Relaxed structures: Ag4Cu

Films of Ag4Cu were cut with (001) or (100) faces. Each has the bulk's composition, and bare surfaces. Indices refer to the conventional cell of the ordered crystal (C2/m). On the tetragonal axes of the simpler crystal in which Cu and Ag aren't told apart, (001) is of the type {103} and (100) is of the type {301}. The in-plane lattice was held at the bulk's, and all atoms relaxed.

Ag4Cu (C2/m), relaxed in r2SCAN:
{"group": "C2/m", "cell": {"a": 9.614, "b": 2.908, "c": 11.665, "beta": 98.57}, "sites": [["Ag", "4i", 0.0306, 0.5, 0.8757], ["Ag", "4i", 0.0591, 0, 0.3393], ["Ag", "4i", 0.1466, 0.5, 0.5529], ["Ag", "4i", 0.2344, 0, 0.7659], ["Cu", "4i", 0.1719, 0, 0.0467]]}

Ag4Cu (C2/m), relaxed in PBEsol:
{"group": "C2/m", "cell": {"a": 9.498, "b": 2.875, "c": 11.565, "beta": 98.78}, "sites": [["Ag", "4i", 0.0317, 0.5, 0.8745], ["Ag", "4i", 0.0586, 0, 0.3397], ["Ag", "4i", 0.1467, 0.5, 0.5525], ["Ag", "4i", 0.2349, 0, 0.7648], ["Cu", "4i", 0.1707, 0, 0.0472]]}

The (001) surface of Ag4Cu (C2/m), 11.4 Å film, relaxed in r2SCAN:
10
Lattice="5.0226 0.001 0 -0.8426 2.7837 0 0 0 23.2283" pbc="T T F"
Ag 0.011 1.523 6.561
Ag 2.523 2.283 7.64
Ag 0.886 0.268 8.926
Ag 3.393 1.027 10.164
Cu 0.979 1.816 11.094
Cu 3.961 2.718 12.135
Ag 2.39 0.723 13.064
Ag -0.126 1.481 14.302
Ag 2.418 2.251 15.589
Ag 0.749 0.227 16.667

The (001) surface of Ag4Cu (C2/m), 11.4 Å film, relaxed in PBEsol:
10
Lattice="4.962 -0.0001 0 -0.8331 2.7521 0 0 0 23.2283" pbc="T T F"
Ag 0.033 1.512 6.592
Ag 2.514 2.263 7.675
Ag 0.891 0.27 8.934
Ag 3.372 1.021 10.164
Cu 0.981 1.799 11.088
Cu 3.899 2.682 12.14
Ag 2.341 0.709 13.065
Ag -0.14 1.46 14.294
Ag 2.366 2.218 15.554
Ag 0.718 0.217 16.636

The (100) surface of Ag4Cu (C2/m), 9.4 Å film, relaxed in r2SCAN:
20
Lattice="2.9084 0 0 0 11.6635 0 0 0 21.7914" pbc="T T F"
Ag 1.454 10.17 6.627
Ag 0 3.924 6.776
Ag 1.454 6.24 7.51
Cu 0 0.303 7.855
Ag 0 8.513 8.382
Ag 1.454 2.346 8.608
Cu 1.454 10.592 9.31
Ag 0 4.701 9.509
Ag 1.454 7.051 10.355
Ag 0 0.792 10.574
Ag 0 9.41 11.217
Ag 1.454 3.151 11.436
Ag 0 5.501 12.282
Cu 1.454 11.274 12.481
Ag 1.454 7.856 13.184
Ag 0 1.689 13.409
Cu 0 9.899 13.936
Ag 1.454 3.962 14.282
Ag 0 6.278 15.016
Ag 1.454 0.032 15.165

The (100) surface of Ag4Cu (C2/m), 9.4 Å film, relaxed in PBEsol:
20
Lattice="2.8754 0 0 0 11.5647 0 0 0 21.7914" pbc="T T F"
Ag 1.438 10.076 6.671
Ag 0 3.885 6.824
Ag 1.438 6.179 7.555
Cu 0 0.324 7.861
Ag 0 8.435 8.405
Ag 1.438 2.339 8.646
Cu 1.438 10.504 9.321
Ag 0 4.668 9.527
Ag 1.438 6.991 10.361
Ag 0 0.79 10.577
Ag 0 9.325 11.214
Ag 1.438 3.125 11.431
Ag 0 5.447 12.265
Cu 1.438 11.177 12.47
Ag 1.438 7.776 13.145
Ag 0 1.681 13.387
Cu 0 9.791 13.93
Ag 1.438 3.937 14.237
Ag 0 6.23 14.968
Ag 1.438 0.039 15.121
